Triclinic Zn3PbHg2S6 from first principles

This crystal was modelled from Cd2HgS3 (Cmc21) by replacing 75% of the Cd by Zn in an ordered pattern, then replacing Cd by Pb.

Method
The geometry is from HSE06 (our DFT code, 420 eV cutoff). Single-point runs followed with r2SCAN+SOC (our DFT code). Values from r2SCAN (our DFT code) follow a separate relaxation.

Computing times, on virtual CPUs of a shared AMD EPYC server
Method | k-points | One run
HSE06 (our DFT code) | 2×2×2 | 64 s on 1 CPU
r2SCAN (our DFT code) | 4×4×4 | 2 min on 1 CPU
r2SCAN+SOC (our DFT code) | 4×4×4 | 2.5 min on 4 CPUs
TASK (GPAW) | 4×4×4 | not given
PBEsol0 (our DFT code) | 3×3×3 | 1.7 min on 2 CPUs
One run is the wall time to compute the 12-atom cell from scratch, at fixed geometry with those k-points, plus any analysis of its bands, orbitals and charges, which differs between methods. Semilocal runs correct the energies, forces and stresses of HSE06 (our DFT code) and PBEsol0 (our DFT code) for a coarse k-mesh, and a single run's time leaves them out.

The formation energy's elemental references include the S8 molecule. The HSE06 k-mesh is coarse, which can put its gap about 0.1 eV off.

Structure
The crystal is triclinic (P1). Its primitive cell in POSCAR format:
Zn3PbHg2S6
1.0
6.1026 -3.5303 0.0079
6.103 3.5309 0.0052
0.0071 -0.0026 6.6734
S Pb Zn Hg
6 1 3 2
Direct
0.136 0.8181 0.3814
0.814 0.1862 0.8903
0.5214 0.8328 0.9338
0.4793 0.2198 0.3495
0.1673 0.4772 0.8563
0.8832 0.4664 0.35
0.5078 0.8343 0.4967
0.4933 0.18 0
0.1649 0.4952 0.4993
0.8474 0.492 0.0004
0.1626 0.8223 0.9983
0.8226 0.1758 0.5116

Stability
At 0 K, PBEsol in our DFT code finds no imaginary vibration at the zone centre, though the machine-learned potential MACE-MPA-0 finds it unstable, with imaginary vibration in a supercell of 24 atoms (down to 27i cm⁻¹).

Properties
Band gap (eV): HSE06 gives 1.68, r2SCAN gives 1.14, r2SCAN+SOC gives 1.12
Formation energy (eV/atom): HSE06 gives −0.596, r2SCAN gives −0.618
Volume per atom (Å³): HSE06 gives 23.96, r2SCAN gives 23.70
Bulk modulus (GPa): HSE06 gives 60, r2SCAN gives 61
Harmonic-mean electron mass (m_e): r2SCAN gives 0.273, r2SCAN+SOC gives 0.268

In HSE06 the gap is indirect. The hybrid PBEsol0 in our DFT code disagrees on the band gap, giving 2.30 eV.